Relaxed structures: Cs2MoCl6

Films of Cs2MoCl6 with (111) faces were cut to different thicknesses. Each has the bulk's composition, and bare surfaces. The in-plane lattice was held at the bulk's, and all atoms relaxed.

Cs2MoCl6 (Fm-3m), spin-polarized, relaxed in PBE:
{"group": "Fm-3m", "cell": {"a": 10.608}, "sites": [["Cl", "24e", 0, 0, 0.2263], ["Cs", "8c", 0.25, 0.25, 0.25], ["Mo", "4a", 0, 0, 0]]}

The (111) surface of Cs2MoCl6 (Fm-3m), 6.1 Å film, spin-polarized, relaxed in PBE:
9
Lattice="7.5009 0 0 -3.7505 6.496 0 0 0 16.0622" pbc="T T F"
Cl -1.7 3.349 6.645
Cl 1.7 3.349 6.645
Cl 0 6.294 6.645
Cs 0 0 6.684
Mo 0 4.331 8.031
Cs 3.75 2.165 9.378
Cl 0 2.367 9.417
Cl -1.7 5.312 9.417
Cl 1.7 5.312 9.417

The (111) surface of Cs2MoCl6 (Fm-3m), 12.2 Å film, spin-polarized, relaxed in PBE:
18
Lattice="7.5009 0 0 -3.7505 6.496 0 0 0 22.1867" pbc="T T F"
Cl -1.705 3.346 6.639
Cl 1.705 3.346 6.639
Cl 0 6.299 6.639
Cs 0 0 6.694
Mo 0 4.331 7.997
Cl 0 2.376 9.411
Cl -1.693 5.308 9.411
Cl 1.693 5.308 9.411
Cs 3.75 2.165 9.573
Cs 0 4.331 12.614
Cl 2.058 1.188 12.776
Cl 5.443 1.188 12.776
Cl 3.75 4.12 12.776
Mo 3.75 2.165 14.19
Cs 0 0 15.492
Cl 3.75 0.197 15.547
Cl 2.045 3.15 15.547
Cl 5.456 3.15 15.547

The (111) surface of Cs2MoCl6 (Fm-3m), 18.4 Å film, spin-polarized, relaxed in PBE:
27
Lattice="7.5009 0 0 -3.7505 6.496 0 0 0 28.3112" pbc="T T F"
Cl -1.705 3.346 6.643
Cl 1.705 3.346 6.643
Cl 0 6.299 6.643
Cs 0 0 6.697
Mo 0 4.331 8.001
Cl 0 2.376 9.414
Cl -1.693 5.308 9.414
Cl 1.693 5.308 9.414
Cs 3.75 2.165 9.574
Cs 0 4.331 12.625
Cl 2.053 1.185 12.77
Cl 5.448 1.185 12.77
Cl 3.75 4.126 12.77
Mo 3.75 2.165 14.156
Cl 3.75 0.205 15.542
Cl 2.053 3.146 15.542
Cl 5.448 3.146 15.542
Cs 0 0 15.686
Cs 3.75 2.165 18.738
Cl 0 1.954 18.897
Cl -2.058 5.519 18.897
Cl 2.058 5.519 18.897
Mo 0 0 20.31
Cs 0 4.331 21.614
Cl 1.705 0.984 21.668
Cl 5.796 0.984 21.668
Cl 3.75 4.528 21.668
